Relaxed structures: PbCdSSe

Biaxial strain was applied to PbCdSSe in the (11-20) plane. Positive strain is tensile. The atoms and the rest of the lattice relaxed, so that the only stress is the imposed one.

PbCdSSe (R3m), +1% biaxial strain in the (11-20) plane, relaxed in PBEsol (VASP):
{"group": "Cm", "cell": {"a": 7.13, "b": 4.035, "c": 7.115, "beta": 109.51}, "sites": [["Cd", "2a", 0.4955, 0, 0.4871], ["Pb", "2a", 0.0031, 0, 0.0077], ["S", "2a", 0.2611, 0.5, 0.2787], ["Se", "2a", 0.2403, 0, 0.7265]]}

PbCdSSe (R3m), +2% biaxial strain in the (11-20) plane, relaxed in PBEsol (VASP):
{"group": "Cm", "cell": {"a": 7.201, "b": 3.998, "c": 7.186, "beta": 109.51}, "sites": [["Cd", "2a", 0.4955, 0, 0.4865], ["Pb", "2a", 0.0036, 0, 0.0071], ["S", "2a", 0.2626, 0.5, 0.2792], ["Se", "2a", 0.2384, 0, 0.7271]]}

PbCdSSe (R3m), +3% biaxial strain in the (11-20) plane, relaxed in PBEsol (VASP):
{"group": "Cm", "cell": {"a": 7.271, "b": 3.961, "c": 7.256, "beta": 109.51}, "sites": [["Cd", "2a", 0.4966, 0, 0.4837], ["Pb", "2a", 0.0044, 0, 0.0052], ["S", "2a", 0.2635, 0.5, 0.2816], ["Se", "2a", 0.2355, 0, 0.7296]]}

PbCdSSe (R3m), +3% biaxial strain in the (11-20) plane, other dimensions held, relaxed in PBEsol (VASP):
{"group": "Cm", "cell": {"a": 7.271, "b": 4.076, "c": 7.256, "beta": 109.51}, "sites": [["Cd", "2a", 0.4954, 0, 0.4832], ["Pb", "2a", 0.0033, 0, 0.0046], ["S", "2a", 0.2625, 0.5, 0.2824], ["Se", "2a", 0.2388, 0, 0.7298]]}
